Computed properties of CuCoNiAl (F-43m)

This crystal was modelled from RuCoNiAl (F-43m; itself made from Co2NiAl by substitution) by replacing Ru by Cu.

How was it computed?
Structure relaxed by PBE in the program VASP. Relaxed separately: the machine-learned potential PET-OMat-S.

Computing times, on virtual CPUs of a shared server
Method | k-points | One run
PBE (VASP) | 12×12×12 | 3.2 min on 1 CPU
PET-OMat-S | n/a | under 1 s on 1 CPU
One run is the wall time to compute the 4-atom cell from scratch, at fixed geometry with those k-points, plus any analysis of its bands, orbitals and charges, which differs between methods.

The plasma energy is the unscreened one, from the bands' slopes on the Fermi surface, which was sampled on a fine grid of its own, and not on the k-mesh. It is not the plasmon's energy, which is shifted by transitions between bands. Among metals that have been measured, Drude fits to optical data mostly come within 10% of such values for simple and noble metals. They are up to about 40% lower for transition metals and their compounds, and lower still for strongly correlated ones. Bulk CuCoNiAl was computed with parallel spins. At its relaxed geometry under PBE, the lower of two antiparallel starts ends about 20 meV per magnetic atom lower, so the moment, gap and stability given are not the ground state's.

What does the calculation predict?
Property | Method and value
Formation energy (eV/atom) | PBE gives −0.180, PET-OMat-S gives −0.185
Spin moment per atom (μB) | PBE gives 0.26
Volume per atom (Å³) | PBE gives 11.73, PET-OMat-S gives 11.62
Drude plasma energy (mean over directions), in eV | PBE gives 5.33

It has no band gap in PBE, and the states at the Fermi level are mainly Co d and Ni d.

What is known of its stability?
At 0 K, PET-OMat-S finds almost no stiffness against one strain.

Where are the atoms?
The crystal is cubic, F-43m (No. 216), with a = 5.725 Å. Its sites are Al 4a (0, 0, 0); Co 4c (1/4, 1/4, 1/4); Ni 4b (0, 0, 1/2); Cu 4d (1/4, 1/4, 3/4).